Ti2RhNiAg2Al2 (P-4m2)

This crystal was derived from Ti2RhNiCu2Al2 (P-4m2) by replacing Cu by Ag.

We optimised the atoms and lattice with plane-wave r2SCAN in our DFT code, keeping the symmetry. For comparison we relaxed it with the hybrid HSE06 (our DFT code), PBEsol (our DFT code) and the machine-learned potential PET-OMat-S.

Computing times, on virtual CPUs of a shared AMD EPYC server
Method | k-points | One run
r2SCAN (our DFT code) | 8×8×6 | 75 s on 1 CPU
PBEsol (our DFT code) | 8×8×6 | 42 s on 1 CPU
MS-B86bl (VASP) | 8×8×6 | not given
r2SCAN+rVV10 (our DFT code) | 8×8×6 | 49 s on 1 CPU
HSE06 (our DFT code) | 7×7×5 | 72 s on 4 CPUs
PET-OMat-S | n/a | under 1 s on 1 CPU
One run is the wall time to compute the 8-atom cell from scratch, at fixed geometry with those k-points, plus any analysis of its bands, orbitals and charges, which differs between methods.

The properties listed below are for a state with no moment on Ni. HSE06 tends to make a metal's bands too wide and its moments too large, so a GGA is often nearer to measurement. The density of states is a broadened average over interpolated bands, and can be 20% or more from the value at the Fermi level itself.

The crystal is tetragonal (P-4m2). Its primitive cell in fractional coordinates:
a, b, c = 4.374, 4.374, 6.202 Å; α, β, γ = 90°, 90°, 90°
Al 0 0.5 0.7543
Al 0.5 0 0.2457
Ti 0 0.5 0.2456
Ti 0.5 0 0.7544
Ni 0 0 0
Ag 0.5 0.5 0
Ag 0 0 0.5
Rh 0.5 0.5 0.5

Property | Method and value
Formation energy (eV/atom) | r2SCAN gives −0.390, HSE06 gives −0.408, PBEsol gives −0.400, PET-OMat-S gives −0.386
Volume per atom (Å³) | r2SCAN gives 14.83, HSE06 gives 14.82, PBEsol gives 14.61, PET-OMat-S gives 15.15
Bulk modulus (GPa) | r2SCAN gives 158, HSE06 gives 157, PBEsol gives 161, PET-OMat-S gives 139
Density of states at E_F (states/eV per atom) | r2SCAN gives 0.66, HSE06 gives 0.50, PBEsol gives 0.70
Shear modulus (GPa) | r2SCAN gives 38, HSE06 gives 37, PBEsol gives 35, PET-OMat-S gives 33
Debye temperature from elasticity (K) | r2SCAN gives 310, HSE06 gives 307, PBEsol gives 300, PET-OMat-S gives 292
Highest phonon at Γ (cm⁻¹) | HSE06 gives 305, PBEsol gives 305, PET-OMat-S gives 290

It has no band gap in r2SCAN. It has none in HSE06 either.

At 0 K, PBEsol finds no imaginary vibration at the zone centre.